Relaxed structures: VIr3

In VIr3, one V atom in 8 was replaced by Li, Na or Pd. All runs used one cell of 32 atoms, in which the atoms and the lattice relaxed.

Li substituting for V in VIr3 (Pm-3m), 1 in 8, relaxed in r2SCAN:
{"group": "Pm-3m", "cell": {"a": 7.613}, "sites": [["Ir", "12i", 0, 0.2525, 0.2525], ["Ir", "12j", 0.2508, 0.2508, 0.5], ["Li", "1a", 0, 0, 0], ["V", "1b", 0.5, 0.5, 0.5], ["V", "3c", 0, 0.5, 0.5], ["V", "3d", 0, 0, 0.5]]}

Li substituting for V in VIr3 (Pm-3m), 1 in 8, relaxed in PBEsol:
{"group": "Pm-3m", "cell": {"a": 7.582}, "sites": [["Ir", "12i", 0, 0.2522, 0.2522], ["Ir", "12j", 0.2507, 0.2507, 0.5], ["Li", "1a", 0, 0, 0], ["V", "1b", 0.5, 0.5, 0.5], ["V", "3c", 0, 0.5, 0.5], ["V", "3d", 0, 0, 0.5]]}

Li substituting for V in VIr3 (Pm-3m), 1 in 8, relaxed in HSE06:
{"group": "Pm-3m", "cell": {"a": 7.574}, "sites": [["Ir", "12i", 0, 0.2526, 0.2526], ["Ir", "12j", 0.2509, 0.2509, 0.5], ["Li", "1a", 0, 0, 0], ["V", "1b", 0.5, 0.5, 0.5], ["V", "3c", 0, 0.5, 0.5], ["V", "3d", 0, 0, 0.5]]}

Na substituting for V in VIr3 (Pm-3m), 1 in 8, relaxed in r2SCAN:
{"group": "Pm-3m", "cell": {"a": 7.635}, "sites": [["Ir", "12i", 0, 0.2556, 0.2556], ["Ir", "12j", 0.2511, 0.2511, 0.5], ["Na", "1a", 0, 0, 0], ["V", "1b", 0.5, 0.5, 0.5], ["V", "3c", 0, 0.5, 0.5], ["V", "3d", 0, 0, 0.5]]}

Na substituting for V in VIr3 (Pm-3m), 1 in 8, relaxed in PBEsol:
{"group": "Pm-3m", "cell": {"a": 7.604}, "sites": [["Ir", "12i", 0, 0.2555, 0.2555], ["Ir", "12j", 0.251, 0.251, 0.5], ["Na", "1a", 0, 0, 0], ["V", "1b", 0.5, 0.5, 0.5], ["V", "3c", 0, 0.5, 0.5], ["V", "3d", 0, 0, 0.5]]}

Na substituting for V in VIr3 (Pm-3m), 1 in 8, relaxed in HSE06:
{"group": "Pm-3m", "cell": {"a": 7.597}, "sites": [["Ir", "12i", 0, 0.2557, 0.2557], ["Ir", "12j", 0.2511, 0.2511, 0.5], ["Na", "1a", 0, 0, 0], ["V", "1b", 0.5, 0.5, 0.5], ["V", "3c", 0, 0.5, 0.5], ["V", "3d", 0, 0, 0.5]]}

Pd substituting for V in VIr3 (Pm-3m), 1 in 8, relaxed in r2SCAN:
{"group": "Pm-3m", "cell": {"a": 7.631}, "sites": [["Ir", "12i", 0, 0.2535, 0.2535], ["Ir", "12j", 0.2507, 0.2507, 0.5], ["Pd", "1a", 0, 0, 0], ["V", "1b", 0.5, 0.5, 0.5], ["V", "3c", 0, 0.5, 0.5], ["V", "3d", 0, 0, 0.5]]}

Pd substituting for V in VIr3 (Pm-3m), 1 in 8, relaxed in PBEsol:
{"group": "Pm-3m", "cell": {"a": 7.6}, "sites": [["Ir", "12i", 0, 0.2532, 0.2532], ["Ir", "12j", 0.2506, 0.2506, 0.5], ["Pd", "1a", 0, 0, 0], ["V", "1b", 0.5, 0.5, 0.5], ["V", "3c", 0, 0.5, 0.5], ["V", "3d", 0, 0, 0.5]]}

Pd substituting for V in VIr3 (Pm-3m), 1 in 8, relaxed in HSE06:
{"group": "Pm-3m", "cell": {"a": 7.593}, "sites": [["Ir", "12i", 0, 0.2537, 0.2537], ["Ir", "12j", 0.2507, 0.2507, 0.5], ["Pd", "1a", 0, 0, 0], ["V", "1b", 0.5, 0.5, 0.5], ["V", "3c", 0, 0.5, 0.5], ["V", "3d", 0, 0, 0.5]]}
